Relaxed structures: IrRh3

In IrRh3, every Rh atom was replaced by Co or Pd. Each began in the structure of IrRh3, and the atoms and the lattice relaxed within its symmetry.

IrRh3 (P-6m2), relaxed in LDA (GPAW):
{"group": "P-6m2", "cell": {"a": 2.668, "c": 17.429}, "sites": [["Ir", "2g", 0, 0, 0.3743], ["Rh", "1e", "2/3", "1/3", 0], ["Rh", "1f", "2/3", "1/3", 0.5], ["Rh", "2g", 0, 0, 0.1243], ["Rh", "2h", "1/3", "2/3", 0.2496]]}

IrPd3 (P-6m2), held on the lattice of IrRh3, relaxed in LDA (GPAW):
{"group": "P-6m2", "cell": {"a": 2.668, "c": 17.428}, "sites": [["Ir", "2g", 0, 0, 0.3752], ["Pd", "1e", "2/3", "1/3", 0], ["Pd", "1f", "2/3", "1/3", 0.5], ["Pd", "2g", 0, 0, 0.1255], ["Pd", "2h", "1/3", "2/3", 0.2516]]}
